Orthorhombic V3Mn3Tl4O12 from first principles

The starting structure is that of Li4Cr3Mn3O12 (F222), with Cr replaced by V, and Li replaced by Tl.

VASP relaxed the atoms and the lattice in PBE+U, with PBE PAW potentials (O, V_pv, Mn_pv, Tl_d), a 520 eV cutoff, Gaussian smearing of 0.05 eV, U = 3.25 eV on V d, U = 3.9 eV on Mn d and 4×4×4 k-points along the computed cell's own vectors. r2SCAN was run once at that geometry, with no U, from the same starting spins. The spins are collinear and spin–orbit coupling is left out, so no moment has an orbital part. An atom's moment is the part within a sphere round it, so the atoms' moments needn't add up to the cell's. In a test, such moments on V to Ni lay typically 0.2 to 0.4 μB from measured ordered moments. In a test, a search of spin orders like the one below ended with antiparallel spins for three in four known antiferromagnets, and with parallel ones for seven in eight ferromagnets.

Computing times, on virtual CPUs of a shared server
Method | k-points | Work | Runs | Total CPU time
PBE+U (VASP) | 4×4×4 | 1 cell of 22 atoms, relaxed | 7 | 6.6 h
r2SCAN (VASP) | 4×4×4 | 1 cell of 22 atoms, fixed geometry | 1 | 92 min
A total includes any relaxation, mostly from another method's geometry, and further runs for band edges, spin states, other properties or references, whose cells and meshes can differ.

A machine-learned potential finds that the relaxed structure, once disturbed, distorts and gains about 384 meV per atom or more. In a metal, r2SCAN tends to overstate moments. The PBE+U formation energy is against the pure elements, each relaxed by the same method but with no U on V or Mn. It includes the fitted corrections of Wang et al. (2021) that the Materials Project uses: −0.687 eV for each O, −1.700 eV for each V and −1.668 eV for each Mn. In a test on known compounds, such values lay typically 0.05 eV per atom from measured enthalpies, and over 0.18 in one case of ten. It doesn't show whether the crystal is stable against other compounds.

The crystal is orthorhombic, F222 (No. 22), with a = 6.510 Å, b = 9.847 Å, c = 19.219 Å. These and the sites are of the conventional cell, and the computed one has 22 atoms.

Element | Site | Position | Spin moment in PBE+U (μB) | Spin moment in r2SCAN (μB)
O | 8f | 0, 0.2183, 0 | −0.03 | −0.05
O | 16k | 0.0036, 0.2301, 0.6673 | 0.02 | 0.03
O | 16k | 0.2501, 0.0494, 0.0867 | −0.03 | −0.05
O | 8i | 1/4, 0.0483, 3/4 | 0.05 | 0.09
V | 8h | 1/4, 1/4, 0.0951 | 1.93 | 1.88
V | 4d | 1/4, 1/4, 3/4 | −1.94 | −2.03
Mn | 4a | 0, 0, 0 | −4.61 | −4.51
Mn | 8g | 0, 0, 0.3404 | 4.61 | 4.51
Tl | 8g | 0, 0, 0.1699 | −0.01 | −0.03
Tl | 8h | 1/4, 1/4, 0.5789 | 0.00 | 0.00

Net spin moment of the 22-atom cell: PBE+U gives 6.87 μB, r2SCAN gives 6.48 μB
Formation energy: PBE+U gives −1.542 eV/atom
Volume: PBE+U gives 14.00 Å³ per atom

In PBE+U the state given has antiparallel spins that don't cancel, and no gap or one of under 0.1 eV. Its spins started with sizes of 3 μB on V and 5 μB on Mn. The crystal was first relaxed from a start with parallel spins, and two other patterns of signs were then tried at that geometry. The lower lay 2 meV per atom of Mn or V below the first state, so it was relaxed in its turn and is the one given. The first had parallel spins, with a net moment of 20.81 μB for this cell. So small a difference leaves the true order open. The relaxation kept the symmetry of the atoms and their starting spins. Any distortions of under 0.02 Å were then averaged out.